Relaxed structures: WMoS2Te2

One point defect at a time was put into WMoS2Te2: S vacancy; Te vacancy. The perfect cell has 24 atoms. Its lattice was held, and the atoms relaxed.

A neutral S vacancy in WMoS2Te2 (P-6m2), 24-atom cell, spin-polarized, relaxed in PBE+D3(BJ):
{"group": "P3m1", "cell": {"a": 6.616, "c": 12.986}, "sites": [["Mo", "1a", 0, 0, 0.4999], ["Mo", "3d", 0.0009, 0.5005, 0.4994], ["S", "1a", 0, 0, 0.8857], ["S", "3d", 0.005, 0.5025, 0.8834], ["S", "3d", 0.501, 0.0021, 0.1168], ["Te", "1c", "2/3", "1/3", 0.3538], ["Te", "1c", "2/3", "1/3", 0.6454], ["Te", "3d", 0.1662, 0.3325, 0.353], ["Te", "3d", 0.1667, 0.3334, 0.6462], ["W", "1c", "2/3", "1/3", 0], ["W", "3d", 0.1651, 0.3302, 0.0005]]}

A neutral Te vacancy in WMoS2Te2 (P-6m2), 24-atom cell, relaxed in PBE+D3(BJ):
{"group": "P3m1", "cell": {"a": 6.616, "c": 12.986}, "sites": [["Mo", "1b", "1/3", "2/3", 0.498], ["Mo", "3d", 0.311, 0.1555, 0.4999], ["S", "1b", "1/3", "2/3", 0.1184], ["S", "1b", "1/3", "2/3", 0.8834], ["S", "3d", 0.3324, 0.1662, 0.1181], ["S", "3d", 0.3341, 0.167, 0.8834], ["Te", "1a", 0, 0, 0.6537], ["Te", "3d", 0.5004, 0.0009, 0.3545], ["Te", "3d", 0.5029, 0.0058, 0.6406], ["W", "1a", 0, 0, 0.0003], ["W", "3d", 0, 0.5, 0.0009]]}
